Relaxed structures: TaTi5C4Si2

The amount of Ga in TaTi5C4Si2 was varied, by putting it in place of one Si atom (12-fold site) in cells of 36 and 24 atoms. In each cell the atoms and the lattice relaxed.

TaTi5C4Si2 (P3m1), relaxed in PBEsol (GPAW):
{"group": "P3m1", "cell": {"a": 3.052, "c": 17.692}, "sites": [["C", "1b", "1/3", "2/3", 0.0746], ["C", "1b", "1/3", "2/3", 0.4274], ["C", "1c", "2/3", "1/3", 0.5707], ["C", "1c", "2/3", "1/3", 0.9316], ["Si", "1a", 0, 0, 0.251], ["Si", "1a", 0, 0, 0.746], ["Ta", "1b", "1/3", "2/3", 0.8621], ["Ti", "1a", 0, 0, 0.0016], ["Ti", "1a", 0, 0, 0.4994], ["Ti", "1b", "1/3", "2/3", 0.6337], ["Ti", "1c", "2/3", "1/3", 0.1371], ["Ti", "1c", "2/3", "1/3", 0.3649]]}

Ga substituting for Si (12-fold site) in TaTi5C4Si2 (P3m1), 16.7% Ga, relaxed in r2SCAN (VASP):
{"group": "P31m", "cell": {"a": 5.331, "c": 17.859}, "sites": [["C", "3c", 0, 0.3332, 0.4303], ["C", "3c", 0, 0.3332, 0.0675], ["C", "3c", 0, 0.6666, 0.9244], ["C", "3c", 0, 0.6667, 0.5738], ["Ga", "1a", 0, 0, 0.2546], ["Si", "1a", 0, 0, 0.7492], ["Si", "2b", "1/3", "2/3", 0.2527], ["Si", "2b", "1/3", "2/3", 0.7492], ["Ta", "3c", 0, 0.6633, 0.136], ["Ti", "1a", 0, 0, 0.5017], ["Ti", "1a", 0, 0, 0.9978], ["Ti", "2b", "1/3", "2/3", 0.5019], ["Ti", "2b", "1/3", "2/3", 0.9972], ["Ti", "3c", 0, 0.3332, 0.8623], ["Ti", "3c", 0, 0.3333, 0.6357], ["Ti", "3c", 0, 0.6643, 0.3683]]}

Ga substituting for Si (12-fold site) in TaTi5C4Si2 (P3m1), 16.7% Ga, relaxed in PBEsol (GPAW):
{"group": "P31m", "cell": {"a": 5.289, "c": 17.784}, "sites": [["C", "3c", 0, 0.333, 0.4307], ["C", "3c", 0, 0.3331, 0.0669], ["C", "3c", 0, 0.6666, 0.9245], ["C", "3c", 0, 0.6667, 0.5734], ["Ga", "1a", 0, 0, 0.2553], ["Si", "1a", 0, 0, 0.7491], ["Si", "2b", "1/3", "2/3", 0.2532], ["Si", "2b", "1/3", "2/3", 0.7491], ["Ta", "3c", 0, 0.6637, 0.1356], ["Ti", "1a", 0, 0, 0.5018], ["Ti", "1a", 0, 0, 0.9975], ["Ti", "2b", "1/3", "2/3", 0.502], ["Ti", "2b", "1/3", "2/3", 0.9971], ["Ti", "3c", 0, 0.3333, 0.6353], ["Ti", "3c", 0, 0.3333, 0.8625], ["Ti", "3c", 0, 0.6641, 0.3689]]}

Ga substituting for Si (12-fold site) in TaTi5C4Si2 (P3m1), 25% Ga, relaxed in r2SCAN (VASP):
24
Lattice="3.082 0 0 -1.541 2.6691 0 0 0 35.7623" pbc="T T T"
C 0 1.779 1.285
Ti 1.541 0.89 2.4
Si 0 0 4.411
Ti 1.541 0.89 6.444
C 0 1.779 7.546
Ti 0 0 8.819
C 1.541 0.89 10.12
Ti 0 1.779 11.193
Ga 0 0 13.359
Ta 0 1.779 15.565
C 1.541 0.89 16.753
Ti 0 0 18.019
C 0 1.779 19.311
Ti 1.541 0.89 20.41
Si 0 0 22.435
Ti 1.541 0.89 24.452
C 0 1.779 25.561
Ti 0 0 26.849
C 1.541 0.89 28.119
Ti 0 1.779 29.239
Si 0 0 31.229
Ta 0 1.779 33.263
C 1.541 0.89 34.496
Ti 0 0 35.75

Ga substituting for Si (12-fold site) in TaTi5C4Si2 (P3m1), 25% Ga, relaxed in PBEsol (GPAW):
24
Lattice="3.0577 0 0 -1.5289 2.6481 0 0 0 35.6139" pbc="T T T"
C 0 1.765 1.279
Ti 1.529 0.883 2.386
Si 0 0 4.398
Ti 1.529 0.883 6.427
C 0 1.765 7.524
Ti 0 0 8.784
C 1.529 0.883 10.071
Ti 0 1.765 11.139
Ga 0 0 13.296
Ta 0 1.765 15.506
C 1.529 0.883 16.696
Ti 0 0 17.948
C 0 1.765 19.228
Ti 1.529 0.883 20.322
Si 0 0 22.341
Ti 1.529 0.883 24.353
C 0 1.765 25.457
Ti 0 0 26.73
C 1.529 0.883 27.99
Ti 0 1.765 29.102
Si 0 0 31.09
Ta 0 1.765 33.137
C 1.529 0.883 34.366
Ti 0 0 35.605
